Relaxed structures: BaPbHf2O6

One point defect at a time was put into BaPbHf2O6: O vacancy (2-fold site); Ba interstitial. The perfect cell has 30 atoms. Its lattice was held, and the atoms relaxed.

A neutral O vacancy (2-fold site) in BaPbHf2O6 (Amm2), 30-atom cell, relaxed in HSE06:
29
Lattice="-5.9323 0 -0.012 0.0168 0 -8.3165 2.9661 -8.8047 0.006" pbc="T T T"
O 1.602 -7.456 -6.351
Hf -2.951 -5.856 -6.284
Hf 0.088 -2.937 -6.274
Hf 0.01 -8.785 -6.208
O -1.39 -7.363 -6.19
O -4.412 -4.452 -6.178
O -1.366 -4.511 -6.249
O -4.355 -1.501 -6.211
O -1.465 -1.538 -6.226
O -2.952 -5.96 -4.194
Ba 0.01 -5.818 -4.188
Ba -2.885 -2.968 -4.194
O 0.004 -2.948 -4.188
Ba -5.908 -0.006 -4.2
O -2.826 -0.002 -4.194
Hf 0.001 -8.785 -2.168
O -1.398 -7.363 -2.192
O -4.42 -4.452 -2.216
O -4.363 -1.501 -2.182
O -1.473 -1.538 -2.156
Hf -2.959 -5.856 -2.104
O -1.374 -4.511 -2.132
Hf 0.079 -2.937 -2.102
O 1.593 -7.456 -2.019
Pb 2.601 -8.602 -0.024
O -2.757 -6.033 -0.035
Pb -0.354 -5.583 -0.03
O -0.095 -3.039 -0.03
Pb -2.746 -2.394 -0.035

A neutral O vacancy (2-fold site) in BaPbHf2O6 (Amm2), 30-atom cell, relaxed in PBEsol:
29
Lattice="-5.9051 0 -0.012 0.0168 0 -8.2749 2.9526 -8.7695 0.006" pbc="T T T"
O 1.601 -7.425 -6.307
Hf -2.938 -5.828 -6.253
Hf 0.015 -8.749 -6.19
O -1.373 -7.315 -6.179
O -1.369 -4.481 -6.199
Hf 0.083 -2.925 -6.244
O -4.336 -1.492 -6.181
O -1.46 -1.523 -6.178
O 1.505 -4.434 -6.135
O 0.125 -8.764 -4.167
O -2.935 -5.953 -4.173
Ba 0.008 -5.798 -4.167
Ba -2.872 -2.948 -4.173
O 0.003 -2.926 -4.167
Ba -5.88 -0.007 -4.179
O -1.381 -7.315 -2.16
O 1.497 -4.434 -2.193
O -4.344 -1.492 -2.171
O -1.468 -1.523 -2.162
Hf 0.007 -8.749 -2.144
Hf -2.947 -5.828 -2.093
O -1.377 -4.481 -2.141
Hf 0.075 -2.925 -2.09
O 1.592 -7.425 -2.02
Pb 2.626 -8.601 -0.024
O -2.75 -6.012 -0.035
Pb -0.338 -5.626 -0.03
O -0.126 -2.989 -0.03
Pb -2.727 -2.418 -0.035

A neutral O vacancy (2-fold site) in BaPbHf2O6 (Amm2), 30-atom cell, relaxed in r2SCAN:
29
Lattice="-5.9276 0 -0.012 0.0168 0 -8.3089 2.9638 -8.8082 0.006" pbc="T T T"
O 1.595 -7.452 -6.333
Hf -2.947 -5.856 -6.284
Hf 0.085 -2.937 -6.271
Hf 0.011 -8.788 -6.21
O -1.388 -7.363 -6.196
O -4.411 -4.455 -6.186
O -1.369 -4.504 -6.241
O -4.346 -1.506 -6.223
O -1.454 -1.529 -6.213
O -2.946 -5.959 -4.19
Ba 0.016 -5.831 -4.184
Ba -2.886 -2.972 -4.19
O 0.021 -2.945 -4.184
Ba -5.9 -0.007 -4.196
O -2.845 -0.008 -4.19
Hf 0.003 -8.788 -2.158
O -1.396 -7.363 -2.178
O -4.419 -4.455 -2.201
O -4.354 -1.506 -2.163
O -1.463 -1.529 -2.161
Hf -2.956 -5.856 -2.097
O -1.378 -4.504 -2.133
Hf 0.076 -2.937 -2.097
O 1.587 -7.452 -2.029
Pb 2.596 -8.628 -0.024
O -2.762 -6.034 -0.035
Pb -0.33 -5.596 -0.03
O -0.092 -3.033 -0.03
Pb -2.773 -2.408 -0.035

A neutral Ba interstitial in BaPbHf2O6 (Amm2), 30-atom cell, relaxed in HSE06:
31
Lattice="-5.9323 0 -0.012 0.0168 0 -8.3165 2.9661 -8.8047 0.006" pbc="T T T"
O -1.222 -7.487 -6.306
Hf -2.749 -6.046 -6.2
O -4.194 -4.547 -6.239
Hf 0.241 -3.057 -6.164
O -4.243 -1.582 -6.196
Hf -2.721 -0.184 -6.219
O 1.759 -7.542 -6.109
O -1.238 -1.619 -6.077
O -1.225 -4.555 -5.918
O -2.778 -6.125 -4.188
Ba 0.233 -6.054 -4.182
Ba -2.74 -3.089 -4.188
O 0.405 -3.021 -4.181
Ba -5.685 -0.148 -4.194
O -2.838 -0.132 -4.188
O -1.232 -4.555 -2.452
O -1.246 -1.619 -2.293
O 1.751 -7.542 -2.249
Hf -2.757 -6.046 -2.175
Hf 0.233 -3.057 -2.2
O -4.251 -1.582 -2.186
Hf -2.729 -0.184 -2.157
O -1.231 -7.487 -2.064
O -4.202 -4.547 -2.143
Pb 0.707 -6.701 -0.023
O -2.962 -6.317 -0.03
Pb -1.175 -4.635 -0.026
O 0.15 -2.788 -0.024
Pb -3.317 -2.747 -0.031
O -2.728 -0.487 -0.03
Ba -5.662 -0.159 -0.036

A neutral Ba interstitial in BaPbHf2O6 (Amm2), 30-atom cell, relaxed in PBEsol:
31
Lattice="-5.9051 0 -0.012 0.0168 0 -8.2749 2.9526 -8.7695 0.006" pbc="T T T"
O -1.204 -7.445 -6.286
Hf -2.73 -6.017 -6.176
O -4.175 -4.526 -6.228
O -4.234 -1.565 -6.174
Hf -2.702 -0.184 -6.19
O 1.76 -7.518 -6.076
Hf 0.235 -3.047 -6.138
O -1.236 -1.615 -6.014
O -1.222 -4.534 -5.864
O -2.776 -6.103 -4.167
Ba 0.24 -6.034 -4.161
Ba -2.736 -3.072 -4.167
O 0.435 -3.015 -4.16
Ba -5.652 -0.147 -4.173
O -2.848 -0.12 -4.167
O -1.229 -4.534 -2.464
O -1.243 -1.615 -2.314
O 1.752 -7.518 -2.239
Hf -2.738 -6.017 -2.158
Hf 0.227 -3.047 -2.184
O -4.242 -1.565 -2.166
O -4.184 -4.526 -2.112
Hf -2.71 -0.184 -2.144
O -1.213 -7.445 -2.042
Pb 0.695 -6.691 -0.023
O -2.955 -6.325 -0.03
Pb -1.177 -4.626 -0.026
Pb -3.32 -2.751 -0.031
O 0.118 -2.743 -0.024
O -2.693 -0.495 -0.029
Ba -5.618 -0.154 -0.035

A neutral Ba interstitial in BaPbHf2O6 (Amm2), 30-atom cell, relaxed in r2SCAN:
31
Lattice="-5.9276 0 -0.012 0.0168 0 -8.3089 2.9638 -8.8082 0.006" pbc="T T T"
O -1.219 -7.488 -6.29
Hf -2.744 -6.046 -6.197
O -4.194 -4.551 -6.241
Hf 0.239 -3.063 -6.163
O -4.241 -1.583 -6.188
Hf -2.718 -0.183 -6.214
O 1.76 -7.548 -6.107
O -1.24 -1.623 -6.088
O -1.227 -4.558 -5.903
O -2.786 -6.124 -4.184
Ba 0.238 -6.059 -4.178
Ba -2.741 -3.086 -4.184
O 0.396 -3.021 -4.178
Ba -5.681 -0.15 -4.19
O -2.824 -0.14 -4.184
O -1.234 -4.558 -2.459
O -1.247 -1.623 -2.274
O 1.753 -7.548 -2.243
Hf -2.752 -6.046 -2.171
Hf 0.231 -3.063 -2.193
O -4.25 -1.583 -2.187
Hf -2.727 -0.183 -2.154
O -1.228 -7.488 -2.072
O -4.202 -4.551 -2.133
Pb 0.706 -6.702 -0.023
O -2.955 -6.329 -0.03
Pb -1.18 -4.638 -0.026
O 0.167 -2.787 -0.024
Pb -3.309 -2.738 -0.031
O -2.731 -0.467 -0.03
Ba -5.662 -0.162 -0.035
